Relaxed structures: CdHgSeTe

Biaxial strain was applied to CdHgSeTe in the (0001) plane. Positive strain is tensile. Indices refer to the conventional cell of the ordered crystal (R3m). The atoms and the rest of the lattice relaxed, so that the only stress is the imposed one.

CdHgSeTe (R3m), relaxed in r2SCAN (our DFT code):
{"group": "R3m", "cell": {"a": 4.505, "c": 44.05}, "sites": [["Cd", "3a", 0, 0, 0.505], ["Cd", "3a", 0, 0, 0.75], ["Hg", "3a", 0, 0, 0.2501], ["Hg", "3a", 0, 0, 0.9953], ["Se", "3a", 0, 0, 0.1888], ["Se", "3a", 0, 0, 0.9347], ["Te", "3a", 0, 0, 0.4403], ["Te", "3a", 0, 0, 0.6858]]}

CdHgSeTe (R3m), relaxed in GAM (VASP):
{"group": "R3m", "cell": {"a": 4.654, "c": 45.547}, "sites": [["Cd", "3a", 0, 0, 0.2497], ["Cd", "3a", 0, 0, 0.4955], ["Hg", "3a", 0, 0, 0.0043], ["Hg", "3a", 0, 0, 0.7502], ["Se", "3a", 0, 0, 0.0649], ["Se", "3a", 0, 0, 0.8114], ["Te", "3a", 0, 0, 0.3139], ["Te", "3a", 0, 0, 0.56]]}

CdHgSeTe (R3m), relaxed in HSE06 (our DFT code):
{"group": "R3m", "cell": {"a": 4.504, "c": 44.047}, "sites": [["Cd", "3a", 0, 0, 0.2502], ["Cd", "3a", 0, 0, 0.4952], ["Hg", "3a", 0, 0, 0.0043], ["Hg", "3a", 0, 0, 0.75], ["Se", "3a", 0, 0, 0.0651], ["Se", "3a", 0, 0, 0.811], ["Te", "3a", 0, 0, 0.3144], ["Te", "3a", 0, 0, 0.5598]]}

CdHgSeTe (R3m), relaxed in HSE12 (our DFT code):
{"group": "R3m", "cell": {"a": 4.494, "c": 43.964}, "sites": [["Cd", "3a", 0, 0, 0.5048], ["Cd", "3a", 0, 0, 0.7498], ["Hg", "3a", 0, 0, 0.25], ["Hg", "3a", 0, 0, 0.9956], ["Se", "3a", 0, 0, 0.189], ["Se", "3a", 0, 0, 0.9349], ["Te", "3a", 0, 0, 0.4403], ["Te", "3a", 0, 0, 0.6856]]}

CdHgSeTe (R3m), relaxed in LDA (CP2K):
{"group": "R3m", "cell": {"a": 4.432, "c": 43.392}, "sites": [["Cd", "3a", 0, 0, 0.505], ["Cd", "3a", 0, 0, 0.7499], ["Hg", "3a", 0, 0, 0.2502], ["Hg", "3a", 0, 0, 0.995], ["Se", "3a", 0, 0, 0.189], ["Se", "3a", 0, 0, 0.9346], ["Te", "3a", 0, 0, 0.4404], ["Te", "3a", 0, 0, 0.6858]]}

CdHgSeTe (R3m), +1% biaxial strain in the (0001) plane, relaxed in r2SCAN (our DFT code):
{"group": "R3m", "cell": {"a": 4.55, "c": 43.677}, "sites": [["Cd", "3a", 0, 0, 0.2497], ["Cd", "3a", 0, 0, 0.4947], ["Hg", "3a", 0, 0, 0.0043], ["Hg", "3a", 0, 0, 0.7496], ["Se", "3a", 0, 0, 0.0656], ["Se", "3a", 0, 0, 0.8115], ["Te", "3a", 0, 0, 0.3146], ["Te", "3a", 0, 0, 0.56]]}

CdHgSeTe (R3m), +1% biaxial strain in the (0001) plane, relaxed in PBEsol (our DFT code):
{"group": "R3m", "cell": {"a": 4.506, "c": 43.322}, "sites": [["Cd", "3a", 0, 0, 0.5051], ["Cd", "3a", 0, 0, 0.7503], ["Hg", "3a", 0, 0, 0.2504], ["Hg", "3a", 0, 0, 0.9957], ["Se", "3a", 0, 0, 0.1885], ["Se", "3a", 0, 0, 0.9345], ["Te", "3a", 0, 0, 0.4399], ["Te", "3a", 0, 0, 0.6856]]}

CdHgSeTe (R3m), +1% biaxial strain in the (0001) plane, relaxed in HSE06 (our DFT code):
{"group": "R3m", "cell": {"a": 4.549, "c": 43.699}, "sites": [["Cd", "3a", 0, 0, 0.505], ["Cd", "3a", 0, 0, 0.7501], ["Hg", "3a", 0, 0, 0.2503], ["Hg", "3a", 0, 0, 0.996], ["Se", "3a", 0, 0, 0.1887], ["Se", "3a", 0, 0, 0.9346], ["Te", "3a", 0, 0, 0.4399], ["Te", "3a", 0, 0, 0.6853]]}

CdHgSeTe (R3m), +1% biaxial strain in the (0001) plane, relaxed in HSE12 (our DFT code):
{"group": "R3m", "cell": {"a": 4.538, "c": 43.617}, "sites": [["Cd", "3a", 0, 0, 0.505], ["Cd", "3a", 0, 0, 0.7501], ["Hg", "3a", 0, 0, 0.2503], ["Hg", "3a", 0, 0, 0.996], ["Se", "3a", 0, 0, 0.1887], ["Se", "3a", 0, 0, 0.9346], ["Te", "3a", 0, 0, 0.4399], ["Te", "3a", 0, 0, 0.6853]]}

CdHgSeTe (R3m), +2% biaxial strain in the (0001) plane, relaxed in r2SCAN (our DFT code):
{"group": "R3m", "cell": {"a": 4.595, "c": 43.315}, "sites": [["Cd", "3a", 0, 0, 0.2494], ["Cd", "3a", 0, 0, 0.4945], ["Hg", "3a", 0, 0, 0.0039], ["Hg", "3a", 0, 0, 0.7493], ["Se", "3a", 0, 0, 0.0659], ["Se", "3a", 0, 0, 0.8118], ["Te", "3a", 0, 0, 0.3149], ["Te", "3a", 0, 0, 0.5603]]}

CdHgSeTe (R3m), +2% biaxial strain in the (0001) plane, relaxed in PBEsol (our DFT code):
{"group": "R3m", "cell": {"a": 4.55, "c": 42.943}, "sites": [["Cd", "3a", 0, 0, 0.5053], ["Cd", "3a", 0, 0, 0.7506], ["Hg", "3a", 0, 0, 0.2506], ["Hg", "3a", 0, 0, 0.9961], ["Se", "3a", 0, 0, 0.1882], ["Se", "3a", 0, 0, 0.9343], ["Te", "3a", 0, 0, 0.4396], ["Te", "3a", 0, 0, 0.6853]]}

CdHgSeTe (R3m), +2% biaxial strain in the (0001) plane, relaxed in HSE06 (our DFT code):
{"group": "R3m", "cell": {"a": 4.594, "c": 43.36}, "sites": [["Cd", "3a", 0, 0, 0.5052], ["Cd", "3a", 0, 0, 0.7504], ["Hg", "3a", 0, 0, 0.2505], ["Hg", "3a", 0, 0, 0.9964], ["Se", "3a", 0, 0, 0.1884], ["Se", "3a", 0, 0, 0.9344], ["Te", "3a", 0, 0, 0.4396], ["Te", "3a", 0, 0, 0.6851]]}

CdHgSeTe (R3m), +2% biaxial strain in the (0001) plane, relaxed in HSE12 (our DFT code):
{"group": "R3m", "cell": {"a": 4.583, "c": 43.278}, "sites": [["Cd", "3a", 0, 0, 0.2496], ["Cd", "3a", 0, 0, 0.4947], ["Hg", "3a", 0, 0, 0.0037], ["Hg", "3a", 0, 0, 0.7495], ["Se", "3a", 0, 0, 0.0656], ["Se", "3a", 0, 0, 0.8115], ["Te", "3a", 0, 0, 0.315], ["Te", "3a", 0, 0, 0.5604]]}

CdHgSeTe (R3m), +3% biaxial strain in the (0001) plane, relaxed in r2SCAN (our DFT code):
{"group": "R3m", "cell": {"a": 4.64, "c": 42.954}, "sites": [["Cd", "3a", 0, 0, 0.2491], ["Cd", "3a", 0, 0, 0.4943], ["Hg", "3a", 0, 0, 0.0036], ["Hg", "3a", 0, 0, 0.7491], ["Se", "3a", 0, 0, 0.0661], ["Se", "3a", 0, 0, 0.812], ["Te", "3a", 0, 0, 0.3152], ["Te", "3a", 0, 0, 0.5606]]}

CdHgSeTe (R3m), +3% biaxial strain in the (0001) plane, relaxed in PBEsol (our DFT code):
{"group": "R3m", "cell": {"a": 4.595, "c": 42.594}, "sites": [["Cd", "3a", 0, 0, 0.2491], ["Cd", "3a", 0, 0, 0.4944], ["Hg", "3a", 0, 0, 0.0035], ["Hg", "3a", 0, 0, 0.7491], ["Se", "3a", 0, 0, 0.066], ["Se", "3a", 0, 0, 0.8121], ["Te", "3a", 0, 0, 0.315], ["Te", "3a", 0, 0, 0.5607]]}

CdHgSeTe (R3m), +3% biaxial strain in the (0001) plane, relaxed in GAM (VASP):
{"group": "R3m", "cell": {"a": 4.793, "c": 44.607}, "sites": [["Cd", "3a", 0, 0, 0.5049], ["Cd", "3a", 0, 0, 0.751], ["Hg", "3a", 0, 0, 0.2502], ["Hg", "3a", 0, 0, 0.9966], ["Se", "3a", 0, 0, 0.188], ["Se", "3a", 0, 0, 0.9346], ["Te", "3a", 0, 0, 0.4393], ["Te", "3a", 0, 0, 0.6855]]}

CdHgSeTe (R3m), +3% biaxial strain in the (0001) plane, relaxed in HSE06 (our DFT code):
{"group": "R3m", "cell": {"a": 4.639, "c": 43.064}, "sites": [["Cd", "3a", 0, 0, 0.5054], ["Cd", "3a", 0, 0, 0.7507], ["Hg", "3a", 0, 0, 0.2506], ["Hg", "3a", 0, 0, 0.9966], ["Se", "3a", 0, 0, 0.1882], ["Se", "3a", 0, 0, 0.9342], ["Te", "3a", 0, 0, 0.4393], ["Te", "3a", 0, 0, 0.6848]]}

CdHgSeTe (R3m), +3% biaxial strain in the (0001) plane, relaxed in HSE12 (our DFT code):
{"group": "R3m", "cell": {"a": 4.628, "c": 42.981}, "sites": [["Cd", "3a", 0, 0, 0.5055], ["Cd", "3a", 0, 0, 0.7507], ["Hg", "3a", 0, 0, 0.2506], ["Hg", "3a", 0, 0, 0.9966], ["Se", "3a", 0, 0, 0.1882], ["Se", "3a", 0, 0, 0.9342], ["Te", "3a", 0, 0, 0.4394], ["Te", "3a", 0, 0, 0.6848]]}

CdHgSeTe (R3m), +3% biaxial strain in the (0001) plane, relaxed in LDA (CP2K):
{"group": "R3m", "cell": {"a": 4.564, "c": 42.261}, "sites": [["Cd", "3a", 0, 0, 0.2491], ["Cd", "3a", 0, 0, 0.4942], ["Hg", "3a", 0, 0, 0.0038], ["Hg", "3a", 0, 0, 0.7489], ["Se", "3a", 0, 0, 0.0662], ["Se", "3a", 0, 0, 0.8119], ["Te", "3a", 0, 0, 0.3152], ["Te", "3a", 0, 0, 0.5606]]}

CdHgSeTe (R3m), +3% biaxial strain in the (0001) plane, other dimensions held, relaxed in r2SCAN (our DFT code):
{"group": "R3m", "cell": {"a": 4.64, "c": 44.049}, "sites": [["Cd", "3a", 0, 0, 0.2495], ["Cd", "3a", 0, 0, 0.4948], ["Hg", "3a", 0, 0, 0.004], ["Hg", "3a", 0, 0, 0.7496], ["Se", "3a", 0, 0, 0.0654], ["Se", "3a", 0, 0, 0.8115], ["Te", "3a", 0, 0, 0.3147], ["Te", "3a", 0, 0, 0.5603]]}

CdHgSeTe (R3m), +3% biaxial strain in the (0001) plane, other dimensions held, relaxed in PBEsol (our DFT code):
{"group": "R3m", "cell": {"a": 4.595, "c": 43.695}, "sites": [["Cd", "3a", 0, 0, 0.2496], ["Cd", "3a", 0, 0, 0.495], ["Hg", "3a", 0, 0, 0.0039], ["Hg", "3a", 0, 0, 0.7496], ["Se", "3a", 0, 0, 0.0653], ["Se", "3a", 0, 0, 0.8115], ["Te", "3a", 0, 0, 0.3146], ["Te", "3a", 0, 0, 0.5604]]}

CdHgSeTe (R3m), +3% biaxial strain in the (0001) plane, other dimensions held, relaxed in HSE06 (our DFT code):
{"group": "R3m", "cell": {"a": 4.639, "c": 44.048}, "sites": [["Cd", "3a", 0, 0, 0.5049], ["Cd", "3a", 0, 0, 0.7503], ["Hg", "3a", 0, 0, 0.2503], ["Hg", "3a", 0, 0, 0.9963], ["Se", "3a", 0, 0, 0.1887], ["Se", "3a", 0, 0, 0.9347], ["Te", "3a", 0, 0, 0.4396], ["Te", "3a", 0, 0, 0.6852]]}

CdHgSeTe (R3m), +3% biaxial strain in the (0001) plane, other dimensions held, relaxed in HSE12 (our DFT code):
{"group": "R3m", "cell": {"a": 4.628, "c": 43.964}, "sites": [["Cd", "3a", 0, 0, 0.505], ["Cd", "3a", 0, 0, 0.7503], ["Hg", "3a", 0, 0, 0.2503], ["Hg", "3a", 0, 0, 0.9963], ["Se", "3a", 0, 0, 0.1887], ["Se", "3a", 0, 0, 0.9347], ["Te", "3a", 0, 0, 0.4396], ["Te", "3a", 0, 0, 0.6851]]}
